Relaxed structures: Sc3V3Bi2

Hydrostatic pressure was applied to Sc3V3Bi2. The atoms and the lattice relaxed at each pressure.

Sc3V3Bi2 (Amm2), at 0.5 GPa, relaxed in PBE (Quantum ESPRESSO) (doubtful):
{"group": "Amm2", "cell": {"a": 4.876, "b": 6.202, "c": 10.517}, "sites": [["Bi", "2a", 0, 0, 0.659], ["Bi", "2b", 0.5, 0, 0.3402], ["Sc", "2a", 0, 0, 0.1765], ["Sc", "4e", 0.5, 0.2414, 0.0762], ["V", "2b", 0.5, 0, 0.8324], ["V", "4d", 0, 0.1812, 0.9198]]}

Sc3V3Bi2 (Amm2), at 1 GPa, relaxed in PBE (Quantum ESPRESSO) (doubtful):
{"group": "Amm2", "cell": {"a": 4.868, "b": 6.183, "c": 10.499}, "sites": [["Bi", "2a", 0, 0, 0.6589], ["Bi", "2b", 0.5, 0, 0.3402], ["Sc", "2a", 0, 0, 0.1765], ["Sc", "4e", 0.5, 0.2413, 0.0763], ["V", "2b", 0.5, 0, 0.8321], ["V", "4d", 0, 0.182, 0.9198]]}

Sc3V3Bi2 (Amm2), at 2 GPa, relaxed in PBE (Quantum ESPRESSO) (doubtful):
{"group": "Amm2", "cell": {"a": 4.852, "b": 6.145, "c": 10.468}, "sites": [["Bi", "2a", 0, 0, 0.6591], ["Bi", "2b", 0.5, 0, 0.3401], ["Sc", "2a", 0, 0, 0.1767], ["Sc", "4e", 0.5, 0.2413, 0.0762], ["V", "2b", 0.5, 0, 0.8316], ["V", "4d", 0, 0.1837, 0.9201]]}
